Relaxed structures: TaSiC2

In TaSiC2, one Ta atom in 12 (site 1 of 4) was replaced by Sc, Nb or In. All runs used one cell of 48 atoms, in which the atoms and the lattice relaxed.

TaSiC2 (P3m1), relaxed in PBEsol (VASP):
{"group": "P3m1", "cell": {"a": 3.202, "c": 21.858}, "sites": [["C", "1a", 0, 0, 0.1299], ["C", "1a", 0, 0, 0.6304], ["C", "1b", "1/3", "2/3", 0.3789], ["C", "1b", "1/3", "2/3", 0.8577], ["C", "1c", "2/3", "1/3", 0.2656], ["C", "1c", "2/3", "1/3", 0.4922], ["C", "1c", "2/3", "1/3", 0.7448], ["C", "1c", "2/3", "1/3", 0.9922], ["Si", "1b", "1/3", "2/3", 0.29], ["Si", "1b", "1/3", "2/3", 0.7719], ["Si", "1c", "2/3", "1/3", 0.4045], ["Si", "1c", "2/3", "1/3", 0.6569], ["Ta", "1a", 0, 0, 0.0344], ["Ta", "1a", 0, 0, 0.5328], ["Ta", "1c", "2/3", "1/3", 0.1663], ["Ta", "1c", "2/3", "1/3", 0.8994]]}

Sc substituting for Ta (site 1 of 4) in TaSiC2 (P3m1), 1 in 12, relaxed in PBEsol (VASP):
{"group": "P31m", "cell": {"a": 5.566, "c": 21.807}, "sites": [["C", "1a", 0, 0, 0.1302], ["C", "1a", 0, 0, 0.6323], ["C", "2b", "1/3", "2/3", 0.1299], ["C", "2b", "1/3", "2/3", 0.6305], ["C", "3c", 0, 0.3327, 0.9925], ["C", "3c", 0, 0.3337, 0.2654], ["C", "3c", 0, 0.3346, 0.745], ["C", "3c", 0, 0.3554, 0.4918], ["C", "3c", 0, 0.6675, 0.8581], ["C", "3c", 0, 0.6681, 0.3788], ["Sc", "1a", 0, 0, 0.531], ["Si", "3c", 0, 0.3294, 0.657], ["Si", "3c", 0, 0.3352, 0.4043], ["Si", "3c", 0, 0.6669, 0.7723], ["Si", "3c", 0, 0.6674, 0.2897], ["Ta", "1a", 0, 0, 0.0345], ["Ta", "2b", "1/3", "2/3", 0.0341], ["Ta", "2b", "1/3", "2/3", 0.533], ["Ta", "3c", 0, 0.3336, 0.1659], ["Ta", "3c", 0, 0.3343, 0.8995]]}

Nb substituting for Ta (site 1 of 4) in TaSiC2 (P3m1), 1 in 12, relaxed in PBEsol (VASP):
{"group": "P31m", "cell": {"a": 5.546, "c": 21.861}, "sites": [["C", "1a", 0, 0, 0.1301], ["C", "1a", 0, 0, 0.6307], ["C", "2b", "1/3", "2/3", 0.1298], ["C", "2b", "1/3", "2/3", 0.6305], ["C", "3c", 0, 0.3329, 0.9922], ["C", "3c", 0, 0.3334, 0.2656], ["C", "3c", 0, 0.3335, 0.7448], ["C", "3c", 0, 0.3345, 0.4922], ["C", "3c", 0, 0.6668, 0.3788], ["C", "3c", 0, 0.6671, 0.8577], ["Nb", "1a", 0, 0, 0.5327], ["Si", "3c", 0, 0.333, 0.6569], ["Si", "3c", 0, 0.3335, 0.4045], ["Si", "3c", 0, 0.6667, 0.7719], ["Si", "3c", 0, 0.6667, 0.29], ["Ta", "1a", 0, 0, 0.0345], ["Ta", "2b", "1/3", "2/3", 0.0343], ["Ta", "2b", "1/3", "2/3", 0.533], ["Ta", "3c", 0, 0.3336, 0.1663], ["Ta", "3c", 0, 0.3339, 0.8994]]}

In substituting for Ta (site 1 of 4) in TaSiC2 (P3m1), 1 in 12, relaxed in PBEsol (VASP):
{"group": "P31m", "cell": {"a": 5.551, "c": 21.937}, "sites": [["C", "1a", 0, 0, 0.1297], ["C", "1a", 0, 0, 0.636], ["C", "2b", "1/3", "2/3", 0.1296], ["C", "2b", "1/3", "2/3", 0.6309], ["C", "3c", 0, 0.3332, 0.9924], ["C", "3c", 0, 0.3337, 0.2646], ["C", "3c", 0, 0.3348, 0.746], ["C", "3c", 0, 0.3553, 0.4895], ["C", "3c", 0, 0.6669, 0.8586], ["C", "3c", 0, 0.6679, 0.3775], ["In", "1a", 0, 0, 0.5357], ["Si", "3c", 0, 0.3336, 0.6587], ["Si", "3c", 0, 0.3346, 0.4028], ["Si", "3c", 0, 0.6669, 0.7733], ["Si", "3c", 0, 0.6673, 0.289], ["Ta", "1a", 0, 0, 0.0345], ["Ta", "2b", "1/3", "2/3", 0.0344], ["Ta", "2b", "1/3", "2/3", 0.5323], ["Ta", "3c", 0, 0.3334, 0.9], ["Ta", "3c", 0, 0.3335, 0.1657]]}
